Relaxed structures: ZrSHCl

In ZrSHCl, every Zr atom was replaced by Ti, Sn or Hf. Each began in the structure of ZrSHCl, and the atoms and the lattice relaxed within its symmetry.

ZrSHCl (R3m), relaxed in r2SCAN+D3(BJ) (our DFT code):
{"group": "R3m", "cell": {"a": 3.497, "c": 19.173}, "sites": [["Cl", "3a", 0, 0, 0.2407], ["H", "3a", 0, 0, 0.6621], ["S", "3a", 0, 0, 0.4166], ["Zr", "3a", 0, 0, 0.0003]]}

ZrSHCl (R3m), relaxed in rVV10 (our DFT code):
{"group": "R3m", "cell": {"a": 3.537, "c": 19.16}, "sites": [["Cl", "3a", 0, 0, 0.7605], ["H", "3a", 0, 0, 0.338], ["S", "3a", 0, 0, 0.5821], ["Zr", "3a", 0, 0, 0.9995]]}

ZrSHCl (R3m), relaxed in HSE06+D3(BJ) (VASP):
{"group": "R3m", "cell": {"a": 3.457, "c": 18.555}, "sites": [["Cl", "3a", 0, 0, 0.2387], ["H", "3a", 0, 0, 0.6621], ["S", "3a", 0, 0, 0.4189], ["Zr", "3a", 0, 0, 0.0001]]}

ZrSHCl (R3m), relaxed in rev-vdW-DF2 (CP2K):
{"group": "R3m", "cell": {"a": 3.487, "c": 19.018}, "sites": [["Cl", "3a", 0, 0, 0.7606], ["H", "3a", 0, 0, 0.3377], ["S", "3a", 0, 0, 0.5821], ["Zr", "3a", 0, 0, 0.9999]]}

TiSHCl (R3m), relaxed in rVV10 (our DFT code):
{"group": "R3m", "cell": {"a": 3.306, "c": 19.05}, "sites": [["Cl", "3a", 0, 0, 0.2415], ["H", "3a", 0, 0, 0.6644], ["S", "3a", 0, 0, 0.415], ["Ti", "3a", 0, 0, 0.9989]]}

TiSHCl (R3m), relaxed in HSE06+D3(BJ) (VASP):
{"group": "R3m", "cell": {"a": 3.215, "c": 18.343}, "sites": [["Cl", "3a", 0, 0, 0.7595], ["H", "3a", 0, 0, 0.3355], ["S", "3a", 0, 0, 0.584], ["Ti", "3a", 0, 0, 0.0012]]}

TiSHCl (R3m), relaxed in rev-vdW-DF2 (CP2K):
{"group": "R3m", "cell": {"a": 3.262, "c": 18.925}, "sites": [["Cl", "3a", 0, 0, 0.2416], ["H", "3a", 0, 0, 0.6646], ["S", "3a", 0, 0, 0.4149], ["Ti", "3a", 0, 0, 0.9987]]}

SnSHCl (R3m), unstable to distortion according to a learned potential, relaxed in r2SCAN+D3(BJ) (our DFT code):
{"group": "R3m", "cell": {"a": 3.543, "c": 19.569}, "sites": [["Cl", "3a", 0, 0, 0.7636], ["H", "3a", 0, 0, 0.3443], ["S", "3a", 0, 0, 0.5795], ["Sn", "3a", 0, 0, 0.9928]]}

SnSHCl (R3m), unstable to distortion according to a learned potential, relaxed in rVV10 (our DFT code):
{"group": "R3m", "cell": {"a": 3.645, "c": 18.978}, "sites": [["Cl", "3a", 0, 0, 0.7705], ["H", "3a", 0, 0, 0.3456], ["S", "3a", 0, 0, 0.5731], ["Sn", "3a", 0, 0, 0.9909]]}

SnSHCl (R3m), unstable to distortion according to a learned potential, relaxed in HSE06+D3(BJ) (VASP):
{"group": "R3m", "cell": {"a": 3.508, "c": 19.076}, "sites": [["Cl", "3a", 0, 0, 0.2357], ["H", "3a", 0, 0, 0.6549], ["S", "3a", 0, 0, 0.4216], ["Sn", "3a", 0, 0, 0.0076]]}

SnSHCl (R3m), unstable to distortion according to a learned potential, relaxed in rev-vdW-DF2 (CP2K) (doubtful: it relaxed to a cell whose proportions differ from the given one's by over 8%):
{"group": "R3m", "cell": {"a": 3.658, "c": 18.703}, "sites": [["Cl", "3a", 0, 0, 0.2261], ["H", "3a", 0, 0, 0.6536], ["S", "3a", 0, 0, 0.4296], ["Sn", "3a", 0, 0, 0.0105]]}

HfSHCl (R3m), relaxed in rVV10 (our DFT code):
{"group": "R3m", "cell": {"a": 3.508, "c": 19.179}, "sites": [["Cl", "3a", 0, 0, 0.7601], ["H", "3a", 0, 0, 0.3388], ["Hf", "3a", 0, 0, 0.9988], ["S", "3a", 0, 0, 0.5825]]}

HfSHCl (R3m), relaxed in HSE06+D3(BJ) (VASP):
{"group": "R3m", "cell": {"a": 3.421, "c": 18.565}, "sites": [["Cl", "3a", 0, 0, 0.7606], ["H", "3a", 0, 0, 0.3387], ["Hf", "3a", 0, 0, 0.9993], ["S", "3a", 0, 0, 0.5816]]}

HfSHCl (R3m), relaxed in rev-vdW-DF2 (CP2K):
{"group": "R3m", "cell": {"a": 3.44, "c": 18.927}, "sites": [["Cl", "3a", 0, 0, 0.7608], ["H", "3a", 0, 0, 0.3384], ["Hf", "3a", 0, 0, 0.9991], ["S", "3a", 0, 0, 0.5819]]}

TiSHCl (R3m), held on the lattice of ZrSHCl, relaxed in r2SCAN+D3(BJ) (our DFT code):
{"group": "R3m", "cell": {"a": 3.497, "c": 19.174}, "sites": [["Cl", "3a", 0, 0, 0.7547], ["H", "3a", 0, 0, 0.3351], ["S", "3a", 0, 0, 0.5897], ["Ti", "3a", 0, 0, 0.0007]]}

TiSHCl (R3m), held on the lattice of ZrSHCl, relaxed in rVV10 (our DFT code):
{"group": "R3m", "cell": {"a": 3.537, "c": 19.16}, "sites": [["Cl", "3a", 0, 0, 0.756], ["H", "3a", 0, 0, 0.3353], ["S", "3a", 0, 0, 0.5883], ["Ti", "3a", 0, 0, 0.0006]]}

TiSHCl (R3m), held on the lattice of ZrSHCl, relaxed in HSE06+D3(BJ) (VASP):
{"group": "R3m", "cell": {"a": 3.457, "c": 18.556}, "sites": [["Cl", "3a", 0, 0, 0.7565], ["H", "3a", 0, 0, 0.3354], ["S", "3a", 0, 0, 0.5878], ["Ti", "3a", 0, 0, 0.0006]]}

TiSHCl (R3m), held on the lattice of ZrSHCl, relaxed in rev-vdW-DF2 (CP2K):
{"group": "R3m", "cell": {"a": 3.487, "c": 19.018}, "sites": [["Cl", "3a", 0, 0, 0.2438], ["H", "3a", 0, 0, 0.6649], ["S", "3a", 0, 0, 0.412], ["Ti", "3a", 0, 0, 0.9992]]}
